Orthorhombic Hg2Sn2AsSb3 from first principles

This crystal was modelled from Cd2Sn2AsSb3 (C2) by replacing Cd by Hg, then rearranging the Hg and Sn atoms into a pattern of space group Amm2.

How was it computed?
VASP relaxed the cell in PBEsol, with PBE PAW potentials (As, Sn_d, Sb, Hg), a 450 eV cutoff, Gaussian smearing of 0.1 eV. That geometry also served for the hybrid HSE06 (VASP). A copy was also relaxed with the machine-learned potential SevenNet-l3i5.

Computing times, on virtual CPUs of a shared Intel Xeon server
Method | k-points | One run
PBEsol (VASP) | 4×4×3 | 2.8 min on 4 CPUs
r2SCAN (VASP) | 4×4×3 | 3 min on 8 CPUs
MS-PBEl (VASP) | 4×4×3 | 3.5 min on 4 CPUs
HSE06 (VASP) | 4×4×4 | 34 min on 16 CPUs
SevenNet-l3i5 | n/a | under 1 s on 1 CPU
One run is the wall time to compute the 16-atom cell from scratch, at fixed geometry with those k-points, plus any analysis of its bands, orbitals and charges, which differs between methods. HSE06 (VASP) takes its exact exchange from every second k-point along each axis.

HSE06 tends to make a metal's bands too wide and its moments too large, so a GGA is often nearer to measurement. The density of states is a broadened average over interpolated bands, and can be 20% or more from the value at the Fermi level itself.

What does the calculation predict?
Formation energy (eV/atom): PBEsol gives 0.077, SevenNet-l3i5 gives 0.020
Volume per atom (Å³): PBEsol gives 32.92, SevenNet-l3i5 gives 34.73
Density of states within 0.4 eV of E_F (states/eV per atom): PBEsol gives 0.26, HSE06 gives 0.15

It has no band gap in PBEsol. It has none in HSE06 either.

What is known of its stability?
At 0 K, SevenNet-l3i5 finds a vibration that is very soft or unstable. In PBEsol another ordering, of space group P1, lies 32 meV/atom lower.

Where are the atoms?
The crystal is orthorhombic (Amm2). Its primitive cell in POSCAR format:
Hg2Sn2AsSb3
1.0
-3.2057 3.2018 -6.3792
3.2057 -3.2095 -6.3753
-6.4421 -6.4421 0.0039
As Hg Sn Sb
2 4 4 6
Direct
0.363 0.6257 0.8686
0.8725 0.1352 0.3686
0.2557 0.5184 0.6311
0.2557 0.9711 0.8686
0.2557 0.5184 0.1062
0.7084 0.5185 0.8686
0.7421 0.0049 0.1248
0.7464 0.5101 0.3686
0.7421 0.0049 0.6125
0.2474 0.0091 0.3686
0.3618 0.6245 0.3686
0.8749 0.1376 0.8686
0.3573 0.1417 0.1091
0.879 0.62 0.6282
0.879 0.62 0.1091
0.3573 0.1417 0.6282